Relaxed structures: Mg2Pd3Cu3

One point defect at a time was put into Mg2Pd3Cu3: Cu-on-Mg antisite; Cu vacancy (next to 4 Cu, 4 Mg and 4 Pd); Mg-on-Cu antisite (next to 4 Cu, 4 Mg and 4 Pd). The perfect cell has 32 atoms. Its lattice was held, and the atoms relaxed.

Mg2Pd3Cu3 (Pmmm), relaxed in r2SCAN+D3(BJ)-ATM:
{"group": "Pmmm", "cell": {"a": 3.89, "b": 3.998, "c": 7.093}, "sites": [["Cu", "1g", 0, 0.5, 0.5], ["Cu", "2t", 0.5, 0.5, 0.2554], ["Mg", "2q", 0, 0, 0.2478], ["Pd", "1b", 0.5, 0, 0], ["Pd", "1d", 0.5, 0, 0.5], ["Pd", "1e", 0, 0.5, 0]]}

A neutral Cu-on-Mg antisite in Mg2Pd3Cu3 (Pmmm), 32-atom cell, relaxed in r2SCAN:
{"group": "Fmm2", "cell": {"a": 8.021, "b": 15.617, "c": 14.238}, "sites": [["Cu", "4a", 0, 0, 0.8728], ["Cu", "8b", 0.25, 0.25, 0.2502], ["Cu", "8d", 0.2421, 0, 0.7539], ["Cu", "16e", 0.2461, 0.1236, 0.8724], ["Cu", "16e", 0.2498, 0.1243, 0.1276], ["Mg", "4a", 0, 0, 0.1265], ["Mg", "4a", 0, 0, 0.3761], ["Mg", "4a", 0, 0, 0.6222], ["Mg", "8c", 0, 0.2494, 0.1235], ["Mg", "8c", 0, 0.2495, 0.3764], ["Pd", "8b", 0.25, 0.25, 0.4997], ["Pd", "8c", 0, 0.1231, 0.9983], ["Pd", "8c", 0, 0.1247, 0.7504], ["Pd", "8c", 0, 0.1247, 0.4995], ["Pd", "8c", 0, 0.125, 0.2511], ["Pd", "8d", 0.2465, 0, 0.9982]]}

A neutral Cu-on-Mg antisite in Mg2Pd3Cu3 (Pmmm), 32-atom cell, relaxed in PBEsol:
{"group": "Fmm2", "cell": {"a": 7.916, "b": 15.467, "c": 14.369}, "sites": [["Cu", "4a", 0, 0, 0.8733], ["Cu", "8b", 0.25, 0.25, 0.2502], ["Cu", "8d", 0.2425, 0, 0.7537], ["Cu", "16e", 0.2458, 0.1234, 0.8727], ["Cu", "16e", 0.2499, 0.1244, 0.1272], ["Mg", "4a", 0, 0, 0.1264], ["Mg", "4a", 0, 0, 0.3759], ["Mg", "4a", 0, 0, 0.6226], ["Mg", "8c", 0, 0.2493, 0.3761], ["Mg", "8c", 0, 0.2496, 0.1238], ["Pd", "8b", 0.25, 0.25, 0.4996], ["Pd", "8c", 0, 0.1232, 0.9983], ["Pd", "8c", 0, 0.1244, 0.7507], ["Pd", "8c", 0, 0.1246, 0.4995], ["Pd", "8c", 0, 0.1249, 0.251], ["Pd", "8d", 0.2464, 0, 0.9982]]}

A neutral Cu-on-Mg antisite in Mg2Pd3Cu3 (Pmmm), 32-atom cell, relaxed in r2SCAN+D3(BJ)-ATM:
{"group": "Fmm2", "cell": {"a": 7.996, "b": 15.561, "c": 14.186}, "sites": [["Cu", "4a", 0, 0, 0.8728], ["Cu", "8b", 0.25, 0.25, 0.2502], ["Cu", "8d", 0.2424, 0, 0.7537], ["Cu", "16e", 0.2462, 0.1237, 0.8723], ["Cu", "16e", 0.2498, 0.1243, 0.1276], ["Mg", "4a", 0, 0, 0.1265], ["Mg", "4a", 0, 0, 0.3761], ["Mg", "4a", 0, 0, 0.6223], ["Mg", "8c", 0, 0.2494, 0.1236], ["Mg", "8c", 0, 0.2495, 0.3763], ["Pd", "8b", 0.25, 0.25, 0.4997], ["Pd", "8c", 0, 0.1232, 0.9984], ["Pd", "8c", 0, 0.1247, 0.4995], ["Pd", "8c", 0, 0.1247, 0.7504], ["Pd", "8c", 0, 0.1249, 0.2511], ["Pd", "8d", 0.2466, 0, 0.9982]]}

A neutral Cu vacancy (next to 4 Cu, 4 Mg and 4 Pd) in Mg2Pd3Cu3 (Pmmm), 32-atom cell, relaxed in r2SCAN:
{"group": "Fmmm", "cell": {"a": 8.021, "b": 14.238, "c": 15.617}, "sites": [["Cu", "4b", 0, 0, 0.5], ["Cu", "8i", 0, 0, 0.2486], ["Cu", "16m", 0, 0.1221, 0.3763], ["Cu", "16m", 0, 0.1227, 0.1279], ["Mg", "16k", 0.25, 0.1289, 0.25], ["Mg", "16o", 0.2366, 0.1198, 0], ["Pd", "8c", 0, 0.25, 0.25], ["Pd", "8h", 0, 0.2476, 0.5], ["Pd", "16j", 0.25, 0.25, 0.1225], ["Pd", "16n", 0.2479, 0, 0.3703]]}

A neutral Cu vacancy (next to 4 Cu, 4 Mg and 4 Pd) in Mg2Pd3Cu3 (Pmmm), 32-atom cell, relaxed in PBEsol:
{"group": "Fmmm", "cell": {"a": 7.916, "b": 14.369, "c": 15.467}, "sites": [["Cu", "4b", 0, 0, 0.5], ["Cu", "8i", 0, 0, 0.2487], ["Cu", "16m", 0, 0.1226, 0.3764], ["Cu", "16m", 0, 0.1231, 0.128], ["Mg", "16k", 0.25, 0.1285, 0.25], ["Mg", "16o", 0.2364, 0.1196, 0], ["Pd", "8c", 0, 0.25, 0.25], ["Pd", "8h", 0, 0.2477, 0.5], ["Pd", "16j", 0.25, 0.25, 0.1226], ["Pd", "16n", 0.2476, 0, 0.3703]]}

A neutral Cu vacancy (next to 4 Cu, 4 Mg and 4 Pd) in Mg2Pd3Cu3 (Pmmm), 32-atom cell, relaxed in r2SCAN+D3(BJ)-ATM:
{"group": "Fmmm", "cell": {"a": 7.996, "b": 14.186, "c": 15.561}, "sites": [["Cu", "4b", 0, 0, 0.5], ["Cu", "8i", 0, 0, 0.2488], ["Cu", "16m", 0, 0.122, 0.3762], ["Cu", "16m", 0, 0.1225, 0.1277], ["Mg", "16k", 0.25, 0.1288, 0.25], ["Mg", "16o", 0.2363, 0.1197, 0], ["Pd", "8c", 0, 0.25, 0.25], ["Pd", "8h", 0, 0.2475, 0.5], ["Pd", "16j", 0.25, 0.25, 0.1226], ["Pd", "16n", 0.2482, 0, 0.3704]]}

A neutral Mg-on-Cu antisite (next to 4 Cu, 4 Mg and 4 Pd) in Mg2Pd3Cu3 (Pmmm), 32-atom cell, relaxed in r2SCAN:
{"group": "Fmmm", "cell": {"a": 8.021, "b": 14.238, "c": 15.617}, "sites": [["Cu", "4b", 0, 0, 0.5], ["Cu", "8i", 0, 0, 0.2488], ["Cu", "16m", 0, 0.1237, 0.374], ["Cu", "16m", 0, 0.1238, 0.1285], ["Mg", "4a", 0, 0, 0], ["Mg", "16k", 0.25, 0.125, 0.25], ["Mg", "16o", 0.2331, 0.1311, 0.5], ["Pd", "8c", 0, 0.25, 0.25], ["Pd", "8h", 0, 0.2407, 0], ["Pd", "16j", 0.25, 0.25, 0.1265], ["Pd", "16n", 0.2473, 0, 0.3766]]}

A neutral Mg-on-Cu antisite (next to 4 Cu, 4 Mg and 4 Pd) in Mg2Pd3Cu3 (Pmmm), 32-atom cell, relaxed in PBEsol:
{"group": "Fmmm", "cell": {"a": 7.916, "b": 14.369, "c": 15.467}, "sites": [["Cu", "4b", 0, 0, 0.5], ["Cu", "8i", 0, 0, 0.2484], ["Cu", "16m", 0, 0.124, 0.3739], ["Cu", "16m", 0, 0.1243, 0.1281], ["Mg", "4a", 0, 0, 0], ["Mg", "16k", 0.25, 0.1251, 0.25], ["Mg", "16o", 0.2342, 0.1306, 0.5], ["Pd", "8c", 0, 0.25, 0.25], ["Pd", "8h", 0, 0.2418, 0], ["Pd", "16j", 0.25, 0.25, 0.1263], ["Pd", "16n", 0.2468, 0, 0.3762]]}

A neutral Mg-on-Cu antisite (next to 4 Cu, 4 Mg and 4 Pd) in Mg2Pd3Cu3 (Pmmm), 32-atom cell, relaxed in r2SCAN+D3(BJ)-ATM:
{"group": "Fmmm", "cell": {"a": 7.996, "b": 14.186, "c": 15.561}, "sites": [["Cu", "4b", 0, 0, 0.5], ["Cu", "8i", 0, 0, 0.2489], ["Cu", "16m", 0, 0.1236, 0.3741], ["Cu", "16m", 0, 0.1236, 0.1284], ["Mg", "4a", 0, 0, 0], ["Mg", "16k", 0.25, 0.1249, 0.25], ["Mg", "16o", 0.2334, 0.1309, 0.5], ["Pd", "8c", 0, 0.25, 0.25], ["Pd", "8h", 0, 0.2409, 0], ["Pd", "16j", 0.25, 0.25, 0.1264], ["Pd", "16n", 0.2473, 0, 0.3766]]}
